W4SnS10 (Cm)

The starting structure is that of WS2 (R3m), with 1/5 of the W replaced by Sn in one ordered arrangement.

We optimised the atoms and lattice with plane-wave r2SCAN+D3(BJ) in our DFT code, keeping the symmetry. We then ran the hybrid HSE06+D3(BJ) (our DFT code) on the result. For comparison we relaxed it with rVV10 (our DFT code) and the machine-learned potential PET-OMat-S+D3(BJ).

Computing times, on virtual CPUs of a shared AMD EPYC server
Method | k-points | One run
r2SCAN+D3(BJ) (our DFT code) | 8×8×8 | 4.5 min on 2 CPUs
r2SCAN+D3(BJ) (VASP) | 8×8×8 | not given
rVV10 (our DFT code) | 8×8×8 | 2.7 min on 2 CPUs
r2SCAN+rVV10 (our DFT code) | 8×8×8 | 3.6 min on 2 CPUs
HSE06+D3(BJ) (our DFT code) | 5×5×5 | 4.3 min on 6 CPUs
HISS (our DFT code) | 5×5×5 | 4.3 min on 6 CPUs
PET-OMat-S+D3(BJ) | n/a | under 1 s on 1 CPU
One run is the wall time to compute the 15-atom cell from scratch, at fixed geometry with those k-points, plus any analysis of its bands, orbitals and charges, which differs between methods. Semilocal runs correct the energies, forces and stresses of HSE06+D3(BJ) (our DFT code) and HISS (our DFT code) for a coarse k-mesh, and a single run's time leaves them out.

Spin-orbit coupling is left out of the properties listed below, though the crystal holds W. The formation energy's elemental references include the S8 molecule. The HSE06+D3(BJ) k-mesh is coarse, which can put its gap about 0.1 eV off. A review of the runs doubts the band gap from r2SCAN+rVV10 (our DFT code), as a threshold in the analysis may have set a very small gap to zero, or decided whether a gap counts as direct.

The crystal is monoclinic (Cm). Its primitive cell in POSCAR format:
W4SnS10
1.0
0 -3.2361 0
-6.2061 1.6181 -0.1259
-2.0935 1.6181 -14.2637
S Sn W
10 1 4
Direct
0.8215 0.7495 0.8936
0.0582 0.2573 0.8592
0.2268 0.7479 0.7057
0.4632 0.2581 0.6682
0.6057 0.743 0.4683
0.8361 0.2407 0.4315
0.0059 0.7387 0.2731
0.2429 0.2469 0.2389
0.4144 0.7457 0.0831
0.6503 0.251 0.0496
0.8017 0.0011 0.6022
0.4103 0.0046 0.816
0.1863 0.9901 0.3825
0.5942 0.9946 0.1937
0.0016 0.0002 0.003

Sn has 6 S at 2.56 to 2.71 Å; W has 6 S at 2.39 to 2.43 Å.

At 0 K, PET-OMat-S+D3(BJ) finds no imaginary vibration in a supercell of 30 atoms.

Method | Band gap (eV) | Formation energy (eV/atom) | Volume per atom (Å³) | Bulk modulus (GPa)
r2SCAN+D3(BJ) | 0.02 | −0.763 | 19.04 | n/a
HSE06+D3(BJ) | 0.21 | n/a | n/a | n/a
rVV10 | 0.00 | −0.692 | 19.91 | n/a
PET-OMat-S+D3(BJ) | n/a | −0.725 | 18.62 | 50